Relaxed structures: K2PtS2

Hydrostatic pressure was applied to K2PtS2. The atoms and the lattice relaxed at each pressure.

K2PtS2 (Cmc21), relaxed in vdW-DF3-opt1 (Quantum ESPRESSO):
{"group": "Cmc2_1", "cell": {"a": 3.622, "b": 11.376, "c": 11.633}, "sites": [["K", "4a", 0, 0.0757, 0.997], ["K", "4a", 0, 0.3297, 0.7865], ["Pt", "4a", 0, 0.3697, 0.1254], ["S", "4a", 0, 0.054, 0.7338], ["S", "4a", 0, 0.2054, 0.5166]]}

K2PtS2 (Cmc21), relaxed in AM05 (SIESTA):
{"group": "Cmc2_1", "cell": {"a": 3.621, "b": 11.516, "c": 11.825}, "sites": [["K", "4a", 0, 0.076, 0.9979], ["K", "4a", 0, 0.3287, 0.7852], ["Pt", "4a", 0, 0.3707, 0.1255], ["S", "4a", 0, 0.0555, 0.7325], ["S", "4a", 0, 0.2024, 0.5184]]}

K2PtS2 (Cmc21), at 1 GPa, relaxed in r2SCAN (our DFT code):
{"group": "Cmc2_1", "cell": {"a": 3.611, "b": 11.457, "c": 11.728}, "sites": [["K", "4a", 0, 0.0753, 0.9962], ["K", "4a", 0, 0.3287, 0.7868], ["Pt", "4a", 0, 0.3701, 0.1256], ["S", "4a", 0, 0.0535, 0.733], ["S", "4a", 0, 0.205, 0.5177]]}

K2PtS2 (Cmc21), at 1 GPa, relaxed in PBEsol (our DFT code):
{"group": "Cmc2_1", "cell": {"a": 3.603, "b": 11.343, "c": 11.601}, "sites": [["K", "4a", 0, 0.0769, 0.9967], ["K", "4a", 0, 0.3308, 0.7868], ["Pt", "4a", 0, 0.37, 0.1254], ["S", "4a", 0, 0.0551, 0.7331], ["S", "4a", 0, 0.2038, 0.5173]]}

K2PtS2 (Cmc21), at 1 GPa, relaxed in vdW-DF3-opt1 (Quantum ESPRESSO):
{"group": "Cmc2_1", "cell": {"a": 3.608, "b": 11.269, "c": 11.512}, "sites": [["K", "4a", 0, 0.0756, 0.9974], ["K", "4a", 0, 0.3301, 0.7865], ["Pt", "4a", 0, 0.3693, 0.1253], ["S", "4a", 0, 0.0537, 0.7348], ["S", "4a", 0, 0.2061, 0.5152]]}

K2PtS2 (Cmc21), at 1 GPa, relaxed in AM05 (SIESTA):
{"group": "Cmc2_1", "cell": {"a": 3.607, "b": 11.405, "c": 11.688}, "sites": [["K", "4a", 0, 0.076, 0.9982], ["K", "4a", 0, 0.3292, 0.7854], ["Pt", "4a", 0, 0.3704, 0.1253], ["S", "4a", 0, 0.0551, 0.7336], ["S", "4a", 0, 0.2031, 0.5168]]}

K2PtS2 (Cmc21), at 2 GPa, relaxed in r2SCAN (our DFT code):
{"group": "Cmc2_1", "cell": {"a": 3.598, "b": 11.355, "c": 11.611}, "sites": [["K", "4a", 0, 0.0752, 0.9965], ["K", "4a", 0, 0.329, 0.7868], ["Pt", "4a", 0, 0.3698, 0.1255], ["S", "4a", 0, 0.0531, 0.734], ["S", "4a", 0, 0.2058, 0.5165]]}

K2PtS2 (Cmc21), at 2 GPa, relaxed in PBEsol (our DFT code):
{"group": "Cmc2_1", "cell": {"a": 3.591, "b": 11.238, "c": 11.48}, "sites": [["K", "4a", 0, 0.0768, 0.997], ["K", "4a", 0, 0.331, 0.7869], ["Pt", "4a", 0, 0.3698, 0.1253], ["S", "4a", 0, 0.0546, 0.7341], ["S", "4a", 0, 0.2046, 0.5161]]}

K2PtS2 (Cmc21), at 2 GPa, relaxed in vdW-DF3-opt1 (Quantum ESPRESSO):
{"group": "Cmc2_1", "cell": {"a": 3.596, "b": 11.173, "c": 11.404}, "sites": [["K", "4a", 0, 0.0754, 0.9978], ["K", "4a", 0, 0.3304, 0.7865], ["Pt", "4a", 0, 0.369, 0.1252], ["S", "4a", 0, 0.0535, 0.7358], ["S", "4a", 0, 0.2068, 0.514]]}

K2PtS2 (Cmc21), at 2 GPa, relaxed in AM05 (SIESTA):
{"group": "Cmc2_1", "cell": {"a": 3.593, "b": 11.305, "c": 11.565}, "sites": [["K", "4a", 0, 0.0758, 0.9986], ["K", "4a", 0, 0.3295, 0.7854], ["Pt", "4a", 0, 0.3701, 0.1252], ["S", "4a", 0, 0.0548, 0.7347], ["S", "4a", 0, 0.2039, 0.5154]]}

K2PtS2 (Cmc21), at 3 GPa, relaxed in r2SCAN (our DFT code):
{"group": "Cmc2_1", "cell": {"a": 3.586, "b": 11.262, "c": 11.507}, "sites": [["K", "4a", 0, 0.075, 0.9968], ["K", "4a", 0, 0.3292, 0.7867], ["Pt", "4a", 0, 0.3695, 0.1255], ["S", "4a", 0, 0.0528, 0.7349], ["S", "4a", 0, 0.2065, 0.5154]]}

K2PtS2 (Cmc21), at 3 GPa, relaxed in PBEsol (our DFT code):
{"group": "Cmc2_1", "cell": {"a": 3.58, "b": 11.144, "c": 11.373}, "sites": [["K", "4a", 0, 0.0767, 0.9974], ["K", "4a", 0, 0.3313, 0.7868], ["Pt", "4a", 0, 0.3694, 0.1252], ["S", "4a", 0, 0.0543, 0.735], ["S", "4a", 0, 0.2053, 0.5149]]}

K2PtS2 (Cmc21), at 3 GPa, relaxed in vdW-DF3-opt1 (Quantum ESPRESSO):
{"group": "Cmc2_1", "cell": {"a": 3.585, "b": 11.086, "c": 11.308}, "sites": [["K", "4a", 0, 0.0752, 0.9983], ["K", "4a", 0, 0.3308, 0.7863], ["Pt", "4a", 0, 0.3686, 0.1252], ["S", "4a", 0, 0.0534, 0.7367], ["S", "4a", 0, 0.2074, 0.5128]]}

K2PtS2 (Cmc21), at 3 GPa, relaxed in AM05 (SIESTA):
{"group": "Cmc2_1", "cell": {"a": 3.581, "b": 11.214, "c": 11.46}, "sites": [["K", "4a", 0, 0.0757, 0.9991], ["K", "4a", 0, 0.3299, 0.7853], ["Pt", "4a", 0, 0.3698, 0.1251], ["S", "4a", 0, 0.0546, 0.7356], ["S", "4a", 0, 0.2045, 0.5142]]}

K2PtS2 (Cmc21), at 4 GPa, relaxed in r2SCAN (our DFT code):
{"group": "Cmc2_1", "cell": {"a": 3.575, "b": 11.178, "c": 11.413}, "sites": [["K", "4a", 0, 0.0749, 0.9972], ["K", "4a", 0, 0.3295, 0.7866], ["Pt", "4a", 0, 0.3691, 0.1254], ["S", "4a", 0, 0.0527, 0.7357], ["S", "4a", 0, 0.2071, 0.5144]]}

K2PtS2 (Cmc21), at 4 GPa, relaxed in PBEsol (our DFT code):
{"group": "Cmc2_1", "cell": {"a": 3.569, "b": 11.058, "c": 11.276}, "sites": [["K", "4a", 0, 0.0765, 0.9978], ["K", "4a", 0, 0.3316, 0.7867], ["Pt", "4a", 0, 0.3691, 0.1252], ["S", "4a", 0, 0.0541, 0.7359], ["S", "4a", 0, 0.2059, 0.5137]]}

K2PtS2 (Cmc21), at 4 GPa, relaxed in vdW-DF3-opt1 (Quantum ESPRESSO):
{"group": "Cmc2_1", "cell": {"a": 3.574, "b": 11.006, "c": 11.219}, "sites": [["K", "4a", 0, 0.0751, 0.9989], ["K", "4a", 0, 0.3313, 0.7861], ["Pt", "4a", 0, 0.3682, 0.1251], ["S", "4a", 0, 0.0535, 0.7375], ["S", "4a", 0, 0.208, 0.5117]]}

K2PtS2 (Cmc21), at 4 GPa, relaxed in AM05 (SIESTA):
{"group": "Cmc2_1", "cell": {"a": 3.569, "b": 11.131, "c": 11.361}, "sites": [["K", "4a", 0, 0.0755, 0.9995], ["K", "4a", 0, 0.3303, 0.7852], ["Pt", "4a", 0, 0.3694, 0.125], ["S", "4a", 0, 0.0545, 0.7365], ["S", "4a", 0, 0.2052, 0.513]]}
